Relaxed structures: BiRhF6

In BiRhF6, one Rh atom in 4 was replaced by Co, Ru or Pt. All runs used one cell of 32 atoms, in which the atoms and the lattice relaxed.

BiRhF6 (R-3), relaxed in r2SCAN:
{"group": "R-3", "cell": {"a": 5.238, "c": 14.909}, "sites": [["Bi", "3a", 0, 0, 0], ["F", "18f", 0.0081, 0.6991, 0.4216], ["Rh", "3b", 0, 0, 0.5]]}

BiRhF6 (R-3), relaxed in PBEsol:
{"group": "R-3", "cell": {"a": 5.32, "c": 14.756}, "sites": [["Bi", "3a", 0, 0, 0], ["F", "18f", 0.002, 0.7008, 0.5785], ["Rh", "3b", 0, 0, 0.5]]}

BiRhF6 (R-3), relaxed in r2SCAN+rVV10:
{"group": "R-3", "cell": {"a": 5.125, "c": 14.892}, "sites": [["Bi", "3a", 0, 0, 0], ["F", "18f", 0.0121, 0.3681, 0.0881], ["Rh", "3b", 0, 0, 0.5]]}

BiRhF6 (R-3), relaxed in r2SCANh:
{"group": "R-3", "cell": {"a": 5.257, "c": 14.871}, "sites": [["Bi", "3a", 0, 0, 0], ["F", "18f", 0.0025, 0.3042, 0.4218], ["Rh", "3b", 0, 0, 0.5]]}

BiRhF6 (R-3), relaxed in HSE06 (doubtful: it relaxed to a cell whose proportions differ from the given one's by over 8%):
{"group": "R-3", "cell": {"a": 5.585, "c": 14.649}, "sites": [["Bi", "3a", 0, 0, 0], ["F", "18f", 0.0273, 0.4019, 0.2448], ["Rh", "3b", 0, 0, 0.5]]}

Co substituting for Rh in BiRhF6 (R-3), 1 in 4, spin-polarized, relaxed in r2SCAN:
{"group": "R-3", "cell": {"a": 10.482, "c": 14.818}, "sites": [["Bi", "3a", 0, 0, 0], ["Bi", "9e", 0, 0.5, 0], ["Co", "3b", 0, 0, 0.5], ["F", "18f", 0.0039, 0.1518, 0.4234], ["F", "18f", 0.0063, 0.3521, 0.5793], ["F", "18f", 0.0112, 0.8289, 0.911], ["F", "18f", 0.0177, 0.1789, 0.7546], ["Rh", "9d", 0, 0.5, 0.5]]}

Co substituting for Rh in BiRhF6 (R-3), 1 in 4, spin-polarized, relaxed in PBEsol:
{"group": "R-3", "cell": {"a": 10.677, "c": 14.677}, "sites": [["Bi", "3a", 0, 0, 0], ["Bi", "9e", 0, 0.5, 0], ["Co", "3b", 0, 0, 0.5], ["F", "18f", 0.0002, 0.6489, 0.4212], ["F", "18f", 0.0097, 0.1521, 0.4228], ["F", "18f", 0.0173, 0.1845, 0.7548], ["F", "18f", 0.0174, 0.8351, 0.9113], ["Rh", "9d", 0, 0.5, 0.5]]}

Co substituting for Rh in BiRhF6 (R-3), 1 in 4, spin-polarized, relaxed in r2SCAN+rVV10:
{"group": "R-3", "cell": {"a": 10.25, "c": 14.805}, "sites": [["Bi", "3a", 0, 0, 0], ["Bi", "9e", 0, 0.5, 0], ["Co", "3b", 0, 0, 0.5], ["F", "18f", 0.0037, 0.8491, 0.5766], ["F", "18f", 0.0047, 0.8217, 0.9109], ["F", "18f", 0.0064, 0.3195, 0.913], ["F", "18f", 0.0192, 0.173, 0.7541], ["Rh", "9d", 0, 0.5, 0.5]]}

Ru substituting for Rh in BiRhF6 (R-3), 1 in 4, spin-polarized, relaxed in r2SCAN:
{"group": "R-3", "cell": {"a": 10.502, "c": 14.908}, "sites": [["Bi", "3a", 0, 0, 0], ["Bi", "9e", 0, 0.5, 0], ["F", "18f", 0.0029, 0.3486, 0.5778], ["F", "18f", 0.0054, 0.8497, 0.5793], ["F", "18f", 0.0132, 0.8302, 0.912], ["F", "18f", 0.0162, 0.1794, 0.7549], ["Rh", "9d", 0, 0.5, 0.5], ["Ru", "3b", 0, 0, 0.5]]}

Ru substituting for Rh in BiRhF6 (R-3), 1 in 4, spin-polarized, relaxed in PBEsol:
{"group": "R-3", "cell": {"a": 10.642, "c": 14.803}, "sites": [["Bi", "3a", 0, 0, 0], ["Bi", "9e", 0, 0.5, 0], ["F", "18f", 0.0003, 0.8502, 0.5793], ["F", "18f", 0.0019, 0.6518, 0.4224], ["F", "18f", 0.016, 0.1841, 0.7549], ["F", "18f", 0.0179, 0.835, 0.9121], ["Rh", "9d", 0, 0.5, 0.5], ["Ru", "3b", 0, 0, 0.5]]}

Ru substituting for Rh in BiRhF6 (R-3), 1 in 4, spin-polarized, relaxed in r2SCAN+rVV10:
{"group": "R-3", "cell": {"a": 10.273, "c": 14.895}, "sites": [["Bi", "3a", 0, 0, 0], ["Bi", "9e", 0, 0.5, 0], ["F", "18f", 0.0062, 0.3231, 0.9113], ["F", "18f", 0.007, 0.8227, 0.9122], ["F", "18f", 0.0127, 0.851, 0.5796], ["F", "18f", 0.0172, 0.1731, 0.7549], ["Rh", "9d", 0, 0.5, 0.5], ["Ru", "3b", 0, 0, 0.5]]}

Ru substituting for Rh in BiRhF6 (R-3), 1 in 4, spin-polarized, relaxed in HSE06 (doubtful: it relaxed to a cell whose proportions differ from the given one's by over 8%):
{"group": "R-3", "cell": {"a": 11.22, "c": 14.641}, "sites": [["Bi", "3a", 0, 0, 0], ["Bi", "9e", 0, 0.5, 0], ["F", "18f", 0.0127, 0.702, 0.756], ["F", "18f", 0.0141, 0.2026, 0.7548], ["F", "18f", 0.0198, 0.1535, 0.4212], ["F", "18f", 0.0363, 0.8561, 0.9116], ["Rh", "9d", 0, 0.5, 0.5], ["Ru", "3b", 0, 0, 0.5]]}

Pt substituting for Rh in BiRhF6 (R-3), 1 in 4, spin-polarized, relaxed in r2SCAN:
32
Lattice="5.2882 2.8974 -5.1011 -5.2721 3.0787 -4.9657 -0.1642 5.9762 5.0348" pbc="T T T"
F 1.009 4.433 -6.467
F 0.697 7.56 -6.388
F -1.834 5.899 -6.336
Bi 2.564 7.423 -5.069
F 1.601 5.75 -3.945
F 4.415 4.519 -3.781
F 1.829 2.834 -3.707
F -3.417 2.916 -3.679
F -0.927 4.637 -3.716
F -0.841 7.391 -3.685
F 1.671 9.003 -3.68
F -1.235 10.446 -3.704
F -3.751 6.037 -3.62
Rh 5.2 5.884 -2.586
Rh 2.482 10.411 -2.552
Pt -0.08 5.974 -2.518
F -1.831 2.946 -1.357
F 0.682 4.557 -1.352
F 3.591 5.912 -1.417
F 3.257 9.032 -1.357
F 1.076 1.503 -1.333
F 0.767 7.311 -1.321
F -4.574 7.43 -1.256
F -1.988 9.115 -1.33
F -1.761 6.198 -1.092
Bi 5.118 8.872 -0.069
Bi 2.556 4.435 -0.036
Bi -0.162 8.962 -0.001
F 1.674 6.049 1.3
F -0.857 4.389 1.351
F -1.168 7.516 1.43
Rh 2.474 7.423 2.482

Pt substituting for Rh in BiRhF6 (R-3), 1 in 4, spin-polarized, relaxed in PBEsol:
32
Lattice="5.391 2.9847 -5.0112 -5.3602 3.0883 -4.9103 -0.1052 6.1064 4.9823" pbc="T T T"
F 1.086 4.481 -6.335
F 0.776 7.743 -6.276
F -1.914 5.969 -6.239
Bi 2.653 7.58 -4.978
F 1.686 5.943 -3.82
F -0.847 4.723 -3.665
F 4.588 4.651 -3.709
F -3.506 2.895 -3.637
F 1.839 2.858 -3.646
F -3.809 6.172 -3.576
F -0.837 7.486 -3.637
F 1.823 9.195 -3.59
F -1.197 10.7 -3.621
Rh 5.333 6.036 -2.522
Pt -0.043 6.088 -2.472
Rh 2.6 10.633 -2.487
F -1.908 2.981 -1.354
F 3.724 6.003 -1.368
F 1.111 1.475 -1.323
F 0.751 4.69 -1.307
F 0.761 7.452 -1.279
F -1.925 9.317 -1.298
F 3.42 9.281 -1.307
F -4.674 7.525 -1.235
F -1.771 6.233 -1.124
Bi 2.637 4.544 -0.017
Bi -0.096 9.141 0.019
Bi 5.28 9.089 -0.031
F -0.861 4.432 1.332
F 1.829 6.207 1.295
F -1.172 7.695 1.391
Rh 2.585 7.597 2.474

Pt substituting for Rh in BiRhF6 (R-3), 1 in 4, spin-polarized, relaxed in r2SCAN+rVV10:
32
Lattice="5.1724 2.8131 -5.1231 -5.1715 3.0526 -4.9664 -0.2067 5.8258 5.0221" pbc="T T T"
F 0.926 4.382 -6.526
F -1.737 5.799 -6.355
F 0.622 7.358 -6.42
Bi 2.478 7.251 -5.098
F 1.499 5.541 -4.033
F 4.23 4.396 -3.81
F -1.265 10.149 -3.757
F 1.822 2.808 -3.722
F -3.313 2.92 -3.686
F -1.011 4.546 -3.73
F -0.836 7.284 -3.688
F 1.524 8.796 -3.727
F -3.676 5.871 -3.621
Rh 5.064 5.724 -2.614
Rh 2.374 10.164 -2.587
Pt -0.108 5.844 -2.536
F 3.459 5.817 -1.451
F 0.62 4.404 -1.384
F 3.097 8.768 -1.386
F -2.039 8.88 -1.35
F 1.048 1.539 -1.315
F -1.741 2.892 -1.345
F 0.794 7.142 -1.342
F -4.447 7.292 -1.263
F -1.716 6.147 -1.039
Bi 2.477 4.318 -0.053
Bi 4.96 8.637 -0.103
Bi -0.212 8.757 -0.025
F -0.839 4.33 1.348
F 1.52 5.889 1.283
F -1.143 7.306 1.454
Rh 2.374 7.231 2.458

Pt substituting for Rh in BiRhF6 (R-3), 1 in 4, spin-polarized, relaxed in r2SCANh:
32
Lattice="5.3095 2.9123 -5.0838 -5.2913 3.0859 -4.9515 -0.1587 6.001 5.0206" pbc="T T T"
F 1.033 4.429 -6.436
F 0.72 7.609 -6.369
F -1.867 5.921 -6.318
Bi 2.579 7.454 -5.052
F 1.613 5.797 -3.92
F 4.461 4.538 -3.765
F 1.819 2.825 -3.692
F -3.448 2.904 -3.664
F -0.901 4.651 -3.698
F -0.852 7.397 -3.674
F 1.709 9.038 -3.662
F -1.239 10.515 -3.684
F -3.774 6.082 -3.611
Rh 5.225 5.911 -2.576
Pt -0.076 5.998 -2.51
Rh 2.5 10.454 -2.541
F -1.86 2.957 -1.357
F 3.623 5.914 -1.409
F 3.296 9.091 -1.356
F 1.088 1.481 -1.335
F 0.7 4.598 -1.346
F 0.749 7.345 -1.322
F -4.613 7.457 -1.255
F -1.971 9.171 -1.328
F -1.765 6.199 -1.099
Bi 5.145 8.911 -0.066
Bi 2.57 4.455 -0.034
Bi -0.155 8.998 0.001
F 1.715 6.074 1.299
F -0.872 4.386 1.35
F -1.185 7.566 1.417
Rh 2.49 7.455 2.476

Pt substituting for Rh in BiRhF6 (R-3), 1 in 4, spin-polarized, relaxed in HSE06:
32
Lattice="5.6683 3.1675 -4.9382 -5.6263 3.2078 -4.8711 -0.0567 6.4267 4.937" pbc="T T T"
F 1.256 4.54 -6.219
F -2.213 6.259 -6.164
F 0.959 8.296 -6.195
Bi 2.821 7.983 -4.908
F 5.05 4.912 -3.652
F 1.781 6.44 -3.708
F -3.815 2.854 -3.591
F 1.812 2.851 -3.59
F -0.664 4.935 -3.597
F -0.948 7.696 -3.606
F -1.269 11.448 -3.553
F -4.053 6.655 -3.543
F 2.162 9.672 -3.52
Rh 5.634 6.379 -2.472
Pt -0.013 6.399 -2.439
Rh 2.792 11.196 -2.439
F -2.189 3.126 -1.357
F 1.242 1.35 -1.324
F 0.921 5.102 -1.271
F 4.026 6.143 -1.335
F 0.637 7.863 -1.28
F -1.839 9.947 -1.287
F 3.788 9.944 -1.286
F -1.808 6.358 -1.169
F -5.077 7.886 -1.225
Bi 2.8 4.795 -0.003
Bi -0.042 9.612 0.03
Bi 5.605 9.592 -0.004
F -0.986 4.502 1.318
F 2.186 6.539 1.287
F -1.283 8.258 1.342
Rh 2.771 8.008 2.466
